Relaxed structures: Cd5SeTe4

One point defect at a time was put into Cd5SeTe4: Cd vacancy (site 3 of 5); Te vacancy (site 3 of 4). The perfect cell has 30 atoms. Its lattice was held, and the atoms relaxed.

Cd5SeTe4 (Cm), relaxed in LDA (CP2K):
{"group": "Cm", "cell": {"a": 7.807, "b": 4.507, "c": 18.55, "beta": 98.06}, "sites": [["Cd", "2a", 0.1033, 0, 0.3094], ["Cd", "2a", 0.2015, 0.5, 0.1049], ["Cd", "2a", 0.3001, 0, 0.9001], ["Cd", "2a", 0.3984, 0.5, 0.6954], ["Cd", "2a", 0.4967, 0, 0.4902], ["Se", "2a", 0.1507, 0, 0.4521], ["Te", "2a", 0.0474, 0.5, 0.6425], ["Te", "2a", 0.2523, 0.5, 0.2565], ["Te", "2a", 0.3505, 0, 0.0518], ["Te", "2a", 0.4491, 0.5, 0.8471]]}

A neutral Cd vacancy (site 3 of 5) in Cd5SeTe4 (Cm), 30-atom cell, relaxed in r2SCAN (VASP):
29
Lattice="-6.8712 -3.9671 0 0 -7.9341 0 2.2904 1.3224 18.6806" pbc="T T T"
Te -4.584 -5.287 0.964
Te 0.004 -5.287 0.962
Te -2.29 -1.326 0.964
Cd -2.29 -6.611 1.998
Cd -4.581 -2.645 2.009
Cd 0 -2.645 2.009
Te -4.591 -10.574 4.835
Te -2.279 -6.605 4.826
Te -0.001 -2.656 4.835
Cd -4.574 -7.93 5.93
Cd -2.296 -3.966 5.932
Cd -0.002 -0.006 5.932
Se -4.522 -7.9 8.526
Se -2.348 -3.941 8.528
Se -0.006 -0.063 8.528
Cd -4.589 -5.289 9.075
Cd -2.294 -1.33 9.075
Te 0.004 -5.287 11.709
Te -4.58 -5.289 12.021
Te -2.29 -1.322 12.021
Cd -4.67 -10.527 12.887
Cd -2.198 -6.558 12.883
Cd 0 -2.748 12.887
Te -4.59 -10.572 15.78
Te -2.278 -6.605 15.777
Te 0.001 -2.656 15.78
Cd -4.574 -7.93 16.787
Cd -2.294 -3.964 16.788
Cd 0.001 -0.005 16.788

A neutral Cd vacancy (site 3 of 5) in Cd5SeTe4 (Cm), 30-atom cell, relaxed in LDA (CP2K):
29
Lattice="-6.761 -3.9034 0 0 -7.8069 0 2.2536 1.3011 18.3664" pbc="T T T"
Te -4.511 -5.202 0.948
Te 0.005 -5.202 0.948
Te -2.253 -1.306 0.948
Cd -2.254 -6.506 1.972
Cd -4.507 -2.602 1.987
Cd 0 -2.602 1.987
Te -4.516 -10.405 4.777
Te -2.244 -6.5 4.766
Te -0.001 -2.612 4.777
Cd -4.498 -7.802 5.855
Cd -2.261 -3.902 5.856
Cd -0.003 -0.007 5.856
Se -4.494 -7.799 8.426
Se -2.266 -3.904 8.428
Se -0.006 -0.011 8.428
Cd -4.516 -5.203 8.924
Cd -2.257 -1.309 8.924
Te 0.004 -5.202 11.377
Te -4.506 -5.204 11.818
Te -2.253 -1.301 11.818
Cd -4.624 -10.341 12.644
Cd -2.133 -6.436 12.639
Cd 0.001 -2.738 12.644
Te -4.52 -10.4 15.491
Te -2.239 -6.497 15.487
Te 0.001 -2.618 15.491
Cd -4.498 -7.802 16.498
Cd -2.261 -3.9 16.497
Cd 0 -0.008 16.497

A neutral Te vacancy (site 3 of 4) in Cd5SeTe4 (Cm), 30-atom cell, relaxed in r2SCAN (VASP):
29
Lattice="-6.8712 -3.9671 0 0 -7.9341 0 2.2904 1.3224 18.6806" pbc="T T T"
Te -4.503 -5.245 1.067
Te -6.699 -8.982 1.176
Te -1.967 -1.311 1.176
Cd -2.122 -6.504 1.934
Cd -4.403 -2.553 1.934
Cd 0.3 -2.472 2.75
Te -4.739 -10.489 4.78
Te -2.291 -6.794 4.78
Cd -5.069 -7.477 5.384
Cd 0.152 -0.652 5.384
Cd -2.822 -4.274 5.876
Se -4.744 -7.919 8.136
Se -0.069 -0.149 8.136
Se -2.387 -4.023 8.437
Cd -2.414 -9.226 8.991
Cd -0.035 -5.412 8.991
Cd -4.746 -5.385 9.183
Te -2.316 -9.25 11.894
Te -0.008 -5.315 11.894
Te -4.589 -5.294 12.028
Cd -4.59 -10.545 13.018
Cd -2.266 -6.637 13.018
Cd -0.036 -2.666 12.975
Te -4.511 -10.474 15.888
Te -2.165 -6.603 15.888
Te 0.054 -2.614 15.857
Cd -2.251 -3.944 16.884
Cd -4.499 -7.805 16.976
Cd 0.152 0.007 16.976

A neutral Te vacancy (site 3 of 4) in Cd5SeTe4 (Cm), 30-atom cell, relaxed in PBEsol (Quantum ESPRESSO):
29
Lattice="-6.8147 -3.9344 0 0 -7.8689 0 2.2716 1.3115 18.5172" pbc="T T T"
Te -4.47 -5.204 1.063
Te -6.635 -8.887 1.174
Te -1.927 -1.303 1.174
Cd -2.096 -6.444 1.909
Cd -4.357 -2.527 1.909
Cd 0.309 -2.445 2.76
Te -4.713 -10.395 4.73
Te -2.273 -6.753 4.73
Cd -5.028 -7.416 5.325
Cd 0.15 -0.646 5.325
Cd -2.823 -4.253 5.838
Se -4.71 -7.857 8.052
Se -0.073 -0.151 8.052
Se -2.375 -3.994 8.378
Cd -2.4 -9.15 8.906
Cd -0.038 -5.373 8.906
Cd -4.713 -5.344 9.097
Te -2.298 -9.173 11.788
Te -0.007 -5.272 11.788
Te -4.552 -5.251 11.924
Cd -4.552 -10.459 12.905
Cd -2.248 -6.581 12.905
Cd -0.038 -2.645 12.86
Te 0.052 -2.593 15.719
Te -4.471 -10.381 15.752
Te -2.139 -6.551 15.752
Cd -2.235 -3.913 16.739
Cd -4.46 -7.733 16.832
Cd 0.16 0.004 16.832

A neutral Te vacancy (site 3 of 4) in Cd5SeTe4 (Cm), 30-atom cell, relaxed in LDA (CP2K):
29
Lattice="-6.761 -3.9034 0 0 -7.8069 0 2.2536 1.3011 18.3664" pbc="T T T"
Te -4.443 -5.168 1.067
Te -6.586 -8.819 1.172
Te -1.916 -1.294 1.172
Cd -2.083 -6.394 1.907
Cd -4.326 -2.51 1.907
Cd 0.294 -2.432 2.751
Te -4.685 -10.313 4.703
Te -2.259 -6.708 4.703
Cd -5.014 -7.339 5.27
Cd 0.151 -0.673 5.27
Cd -2.757 -4.194 5.77
Se -4.673 -7.791 7.973
Se -0.069 -0.151 7.973
Se -2.352 -3.96 8.307
Cd -2.378 -9.075 8.821
Cd -0.033 -5.329 8.821
Cd -4.673 -5.3 9.017
Te -2.28 -9.099 11.686
Te -0.005 -5.232 11.686
Te -4.514 -5.209 11.826
Cd -4.514 -10.374 12.801
Cd -2.227 -6.529 12.801
Cd -0.038 -2.624 12.752
Te -4.436 -10.299 15.628
Te -2.122 -6.499 15.628
Te 0.05 -2.573 15.591
Cd -2.217 -3.882 16.612
Cd -4.426 -7.671 16.699
Cd 0.158 0.003 16.699
